Relaxed structures: In4GaP3As2

Films of In4GaP3As2 with (11-20) faces were cut to different thicknesses. Each has the bulk's composition, and bare surfaces. Indices refer to the conventional cell of the ordered crystal (R3m). The in-plane lattice was held at the bulk's, and all atoms relaxed.

In4GaP3As2 (R3m), relaxed in PBEsol (VASP):
{"group": "R3m", "cell": {"a": 4.155, "c": 51.056}, "sites": [["As", "3a", 0, 0, 0.3542], ["As", "3a", 0, 0, 0.9506], ["Ga", "3a", 0, 0, 0.4021], ["In", "3a", 0, 0, 0.0019], ["In", "3a", 0, 0, 0.1985], ["In", "3a", 0, 0, 0.5983], ["In", "3a", 0, 0, 0.7986], ["P", "3a", 0, 0, 0.1487], ["P", "3a", 0, 0, 0.5485], ["P", "3a", 0, 0, 0.7486]]}

The (11-20) surface of In4GaP3As2 (R3m), 4.2 Å film, relaxed in PBEsol (VASP):
20
Lattice="17.1882 0.0002 0 -1.0043 7.1248 0 0 0 15.0773" pbc="T T F"
As 14.34 3.036 6.093
As 0.259 6.071 6.131
P 11.286 0.111 6.264
P 7.231 4.391 6.278
P 4.07 1.617 6.551
In 13.51 0.822 7.226
In 16.605 3.819 7.167
In 9.455 5.07 7.247
Ga 2.349 6.624 7.235
In 6.362 2.286 7.336
In 5.86 5.848 7.742
In 9.957 1.507 7.83
Ga 2.852 3.061 7.843
In 17.107 0.256 7.91
In 13.008 4.384 7.852
P 3.568 5.179 8.527
P 7.733 0.828 8.8
P 10.783 3.674 8.814
As 0.762 2.508 8.946
As 13.838 6.598 8.984

The (11-20) surface of In4GaP3As2 (R3m), 6.2 Å film, relaxed in PBEsol (VASP):
30
Lattice="17.1882 0.0002 0 -1.0043 7.1248 0 0 0 17.1546" pbc="T T F"
As 14.123 3.276 6.135
As 0.224 6.178 6.156
P 11.067 0.335 6.276
P 6.996 4.629 6.28
P 3.936 1.709 6.493
In 13.478 0.838 6.796
In 16.617 3.765 6.768
In 6.358 2.28 6.89
In 9.4 5.104 6.861
Ga 2.451 6.591 7.022
P 7.695 0.904 8.577
In 10.251 1.213 8.577
As 0.776 2.419 8.577
Ga 3.237 2.699 8.577
P 10.722 3.744 8.577
In 13.296 4.027 8.577
P 3.581 5.166 8.577
In 6.147 5.518 8.577
As 13.873 6.61 8.577
In -0.666 6.947 8.577
Ga 2.451 6.591 10.133
In 6.358 2.28 10.264
In 9.4 5.104 10.293
In 13.478 0.838 10.358
In 16.617 3.765 10.387
P 3.936 1.709 10.662
P 11.067 0.335 10.878
P 6.996 4.629 10.875
As 14.123 3.276 11.02
As 0.224 6.178 10.998

The (11-20) surface of In4GaP3As2 (R3m), 8.3 Å film, relaxed in PBEsol (VASP):
40
Lattice="17.1882 0.0002 0 -1.0043 7.1248 0 0 0 19.2319" pbc="T T F"
As 14.165 3.261 6.038
As 0.256 6.171 6.087
P 11.026 0.335 6.248
P 7.006 4.599 6.261
P 3.94 1.708 6.608
In 13.402 0.906 6.873
In 16.6 3.821 6.861
In 9.358 5.144 6.989
In 6.335 2.322 7.084
Ga 2.39 6.61 7.166
In -0.813 7.061 8.342
In 13.234 4.134 8.36
In 6.081 5.583 8.429
In 10.187 1.288 8.46
Ga 3.168 2.776 8.578
P 10.705 3.786 8.626
As 13.775 6.687 8.617
P 7.661 0.931 8.69
As 0.725 2.478 8.661
P 3.544 5.213 8.661
P 7.158 4.494 10.542
P 11.207 0.224 10.606
P 4.046 1.65 10.571
As 14.277 3.124 10.615
As 0.223 6.04 10.571
Ga 2.666 6.338 10.654
In 6.583 2.021 10.803
In 9.685 4.85 10.772
In 13.736 0.572 10.872
In -0.311 3.498 10.89
Ga 2.892 3.047 12.065
In 5.833 5.884 12.148
In 9.86 1.582 12.243
In 17.102 0.258 12.371
In 12.9 4.469 12.359
P 3.437 5.27 12.624
P 7.508 1.036 12.971
P 10.524 3.898 12.984
As 0.758 2.608 13.145
As 13.663 6.824 13.193
